Relaxed structures: RuCoGeSi

Films of RuCoGeSi with (100) faces were cut to different thicknesses. Each has the bulk's composition, and bare surfaces. Indices refer to the conventional cell of the ordered crystal (P21). The in-plane lattice was held at the bulk's, and all atoms relaxed.

RuCoGeSi (P21), spin-polarized, relaxed in PBEsol (Quantum ESPRESSO):
{"group": "P2_1", "cell": {"a": 4.628, "b": 4.612, "c": 4.69, "beta": 90.37}, "sites": [["Co", "2a", 0.3668, 0.1333, 0.6188], ["Ge", "2a", 0.1756, 0.656, 0.5935], ["Ru", "2a", 0.148, 0.8661, 0.1177], ["Si", "2a", 0.3461, 0.3446, 0.0824]]}

The (100) surface of RuCoGeSi (P21), 4.6 Å film, spin-polarized, relaxed in PBEsol (Quantum ESPRESSO):
8
Lattice="4.6123 0 0 0 4.6896 0 0 0 16.2589" pbc="T T F"
Ge 1.531 1.86 6.578
Ru 0.735 4.211 6.638
Si 3.082 4.269 7.446
Co 3.877 1.928 7.502
Si 0.776 0.45 8.813
Co 1.571 2.791 8.757
Ru 3.041 0.507 9.621
Ge 3.837 2.859 9.68

The (100) surface of RuCoGeSi (P21), 9.3 Å film, spin-polarized, relaxed in PBEsol (Quantum ESPRESSO):
16
Lattice="4.6123 0 0 0 4.6896 0 0 0 20.8897" pbc="T T F"
Ge 1.511 1.85 6.627
Ru 0.673 4.192 6.684
Si 3.026 4.313 7.395
Co 3.859 1.856 7.533
Si 0.75 0.45 8.825
Co 1.729 2.865 8.81
Ge 3.941 2.799 9.636
Ru 2.961 0.558 9.779
Ru 0.654 4.19 11.111
Ge 1.635 1.949 11.253
Co 4.035 1.883 12.08
Si 3.056 4.298 12.065
Co 1.553 2.892 13.356
Si 0.72 0.435 13.495
Ru 2.979 0.556 14.206
Ge 3.817 2.898 14.263

The (100) surface of RuCoGeSi (P21), 13.9 Å film, spin-polarized, relaxed in PBEsol (Quantum ESPRESSO):
24
Lattice="4.6123 0 0 0 4.6896 0 0 0 25.5204" pbc="T T F"
Ge 1.494 1.844 6.632
Ru 0.655 4.187 6.683
Si 3.009 4.312 7.394
Co 3.842 1.856 7.536
Si 0.734 0.442 8.827
Co 1.708 2.862 8.81
Ge 3.922 2.805 9.638
Ru 2.946 0.563 9.773
Ru 0.651 4.179 11.127
Ge 1.621 1.948 11.255
Co 4.034 1.832 12.148
Si 3.057 4.342 12.052
Co 1.728 2.945 13.373
Si 0.751 0.435 13.468
Ge 3.927 2.829 14.265
Ru 2.957 0.598 14.393
Ru 0.64 4.214 15.748
Ge 1.616 1.972 15.882
Co 4.015 1.915 16.711
Si 3.04 4.335 16.693
Co 1.536 2.921 17.984
Si 0.703 0.465 18.126
Ru 2.961 0.589 18.838
Ge 3.801 2.933 18.889
